Relaxed structures: In2Ga2Te3S

The S and Te atoms of In2Ga2Te3S were arranged in different patterns on the sites that they share. All patterns used one cell of 16 atoms with 8 of these sites, and the atoms and the lattice relaxed.

In2Ga2Te3S (Cmcm), unstable to distortion according to a learned potential, relaxed in PBEsol (GPAW):
{"group": "Cmcm", "cell": {"a": 6.529, "b": 11.659, "c": 11.389}, "sites": [["Ga", "8g", 0.2392, 0.2574, 0.25], ["In", "8e", 0.2374, 0.5, 0], ["S", "4c", 0, 0.4053, 0.25], ["Te", "4c", 0, 0.0725, 0.25], ["Te", "8f", 0, 0.2408, 0.5718]]}

In2Ga2Te3S (Cmmm), unstable to distortion according to a learned potential, relaxed in PBEsol (GPAW):
{"group": "Cmmm", "cell": {"a": 6.548, "b": 11.637, "c": 11.367}, "sites": [["Ga", "4g", 0.2484, 0.5, 0], ["Ga", "4h", 0.2317, 0, 0.5], ["In", "8m", 0.25, 0.25, 0.2629], ["S", "4j", 0, 0.1526, 0.5], ["Te", "4i", 0, 0.32, 0], ["Te", "4k", 0, 0, 0.1823], ["Te", "4l", 0, 0.5, 0.325]]}
